Monoclinic Ag5SbS4 from first principles

Ag5SbS4 was derived from Ag5SbTe4 (C2/m) by replacing Te by S.

Method
The geometry is from r2SCAN (VASP, 450 eV cutoff) under symmetry constraints. Values from PBEsol (VASP) and the machine-learned potential PET-MAD-S 1.6 follow a separate relaxation.

Computing times, on virtual CPUs of a shared AMD EPYC server
Method | k-points | One run
r2SCAN (VASP) | 6×4×6 | 5.5 min on 2 CPUs
PBEsol (VASP) | 6×4×6 | 3.7 min on 1 CPU
PET-MAD-S 1.6 | n/a | under 1 s on 1 CPU
One run is the wall time to compute the 10-atom cell from scratch, at fixed geometry with those k-points, plus any analysis of its bands, orbitals and charges, which differs between methods.

An atom moved by 1.3 Å as the cell relaxed, so its bonds may not be those that it was built with. The cell's proportions changed by 25% as it relaxed. A machine-learned potential finds that this structure, once disturbed, distorts and gains at least 18 meV per atom. The formation energy's elemental references include the S8 molecule.

Structure
The crystal is monoclinic (C2/m). Its primitive cell in fractional coordinates:
a, b, c = 3.919, 6.581, 8.259 Å; α, β, γ = 102.98°, 103.73°, 90°
Ag 0 0 0
Ag 0.306 0.8499 0.6121
Ag 0.694 0.1501 0.3879
Ag 0.3032 0.4077 0.6064
Ag 0.6968 0.5923 0.3936
Sb 0 0.5 0
S 0.1484 0.8211 0.2968
S 0.8516 0.1789 0.7032
S 0.4402 0.7242 0.8804
S 0.5598 0.2758 0.1196

Stability
At 0 K, PET-MAD-S 1.6 finds it unstable, with imaginary vibration at the zone centre (down to 68i cm⁻¹).

Properties
Formation energy (eV/atom): r2SCAN gives −0.097, PBEsol gives −0.045, PET-MAD-S 1.6 gives −0.108
Volume per atom (Å³): r2SCAN gives 20.13, PBEsol gives 19.23, PET-MAD-S 1.6 gives 20.23
Bulk modulus (GPa): PET-MAD-S 1.6 gives 66

It has no band gap in r2SCAN.

Experiment
A sample of this composition has been made, with a cell that fits Cmc21 (Leitl et al., 2009).